Relaxed structures: ZrNbTi2Si4

Hydrostatic pressure was applied to ZrNbTi2Si4. The atoms and the lattice relaxed at each pressure.

ZrNbTi2Si4 (Pmm2), unstable to distortion according to a learned potential, relaxed in PBEsol (VASP):
{"group": "Pmm2", "cell": {"a": 3.641, "b": 7.585, "c": 4.446}, "sites": [["Nb", "1d", 0.5, 0.5, 0.5454], ["Si", "2g", 0, 0.2563, 0.5653], ["Si", "2h", 0.5, 0.2557, 0.0487], ["Ti", "1a", 0, 0, 0.0421], ["Ti", "1b", 0, 0.5, 0.0494], ["Zr", "1c", 0.5, 0, 0.541]]}

ZrNbTi2Si4 (Pmm2), at 2.5 GPa, relaxed in PBEsol (VASP):
{"group": "Pmm2", "cell": {"a": 3.624, "b": 7.57, "c": 4.395}, "sites": [["Nb", "1d", 0.5, 0.5, 0.5507], ["Si", "2g", 0, 0.256, 0.551], ["Si", "2h", 0.5, 0.2556, 0.0507], ["Ti", "1a", 0, 0, 0.0506], ["Ti", "1b", 0, 0.5, 0.0508], ["Zr", "1c", 0.5, 0, 0.5506]]}

ZrNbTi2Si4 (Pmm2), at 5 GPa, relaxed in PBEsol (VASP):
{"group": "Pmm2", "cell": {"a": 3.606, "b": 7.558, "c": 4.353}, "sites": [["Nb", "1d", 0.5, 0.5, 0.5506], ["Si", "2g", 0, 0.2558, 0.5509], ["Si", "2h", 0.5, 0.2555, 0.0508], ["Ti", "1a", 0, 0, 0.0507], ["Ti", "1b", 0, 0.5, 0.0506], ["Zr", "1c", 0.5, 0, 0.5507]]}

ZrNbTi2Si4 (Pmm2), at 10 GPa, relaxed in PBEsol (VASP):
{"group": "Pmm2", "cell": {"a": 3.572, "b": 7.537, "c": 4.277}, "sites": [["Nb", "1d", 0.5, 0.5, 0.5507], ["Si", "2g", 0, 0.2555, 0.5507], ["Si", "2h", 0.5, 0.2553, 0.0508], ["Ti", "1a", 0, 0, 0.0508], ["Ti", "1b", 0, 0.5, 0.0507], ["Zr", "1c", 0.5, 0, 0.5508]]}
